Magnetic moments of Ho4Fe4Si7 (I4/mmm)

The starting structure is that of Co4Zr4Si7 (I4/mmm), with Zr replaced by Ho, and Co replaced by Fe.

VASP relaxed the atoms and the lattice in PBE, with PBE PAW potentials (Si, Fe_pv, Ho_3), a 520 eV cutoff, Gaussian smearing of 0.1 eV and 5×5×5 k-points along the computed cell's own vectors. The spins are collinear and spin–orbit coupling is left out, so no moment has an orbital part. An atom's moment is the part within a sphere round it, so the atoms' moments needn't add up to the cell's. In a test, such moments on V to Ni lay typically 0.2 to 0.4 μB from measured ordered moments. In a test, a search of spin orders like the one below ended with antiparallel spins for three in four known antiferromagnets, and with parallel ones for seven in eight ferromagnets.

Computing times, on virtual CPUs of a shared Intel Xeon server
Method | k-points | Work | Runs | Total CPU time
PBE (VASP) | 5×5×5 | 1 cell of 30 atoms, relaxed | 6 | 15 h
A total includes any relaxation, mostly from another method's geometry, and further runs for band edges, spin states, other properties or references, whose cells and meshes can differ.

The 4f electrons of Ho are frozen in the core, as in Ho³⁺, so no computed moment includes theirs. By Hund's rules the free ion has 10 μB, from spin and orbit together, and a crystal's field can lower that. The PBE formation energy is against the pure elements, each relaxed by the same method, and has no fitted corrections. In a test on known compounds, such values lay typically 0.05 eV per atom from measured enthalpies, and over 0.18 in one case of ten. It doesn't show whether the crystal is stable against other compounds.

The crystal is tetragonal (I4/mmm). Its 30-atom cell in fractional coordinates:
a, b, c = 5.143, 9.922, 9.922 Å; α, β, γ = 93.85°, 105.02°, 74.98°
Si 0.9122 0.5878 0.4122
Si 0.0878 0.4122 0.5878
Si 0.5 0.5878 0.5878
Si 0.5 0.4122 0.4122
Si 0.2521 0 0
Si 0.7479 0 0
Si 0.7132 0 0.4263
Si 0.2868 0 0.5737
Si 0.7132 0.5737 0
Si 0.2868 0.4263 0
Si 0.6944 0.3056 0.6944
Si 0.3056 0.6944 0.3056
Si 0 0.3056 0.3056
Si 0 0.6944 0.6944
Fe 0.1045 0.5 0.209
Fe 0.3955 0.5 0.791
Fe 0.1045 0.791 0.5
Fe 0.3955 0.209 0.5
Fe 0.6045 0.791 0.5
Fe 0.8955 0.209 0.5
Fe 0.6045 0.5 0.209
Fe 0.8955 0.5 0.791
Ho 0.8608 0 0.7215
Ho 0.1392 0 0.2785
Ho 0.8608 0.2785 0
Ho 0.1392 0.7215 0
Ho 0.7002 0.7998 0.2002
Ho 0.2998 0.2002 0.7998
Ho 0.5 0.7998 0.7998
Ho 0.5 0.2002 0.2002

Spin moments in μB, without the 4f electrons of Ho, in the same order of atoms:
PBE: −0.03 0.00 −0.03 0.00 0.00 0.00 0.00 0.00 −0.03 −0.03 0.00 −0.04 0.00 −0.04 1.21 1.21 1.27 −1.28 1.27 −1.28 1.21 1.21 0.00 0.00 −0.06 −0.09 −0.08 0.01 −0.08 0.01

Net spin moment of the 30-atom cell, without the 4f electrons of Ho: PBE gives 4.16 μB
Formation energy: PBE gives −0.615 eV/atom
Volume: PBE gives 15.74 Å³ per atom

In PBE the state given has antiparallel spins that don't cancel, and no gap or one of under 0.1 eV. Its spins started with sizes of 3 μB on Fe. The crystal was first relaxed from a start with parallel spins, and two other patterns of signs were then tried at that geometry. The lower lay 4 meV per atom of Fe below the first state, so it was relaxed in its turn and is the one given. The first had parallel spins, with a net moment of 8.91 μB for this cell. So small a difference leaves the true order open. The relaxation kept the symmetry of the atoms and their starting spins. Any distortions of under 0.02 Å were then averaged out.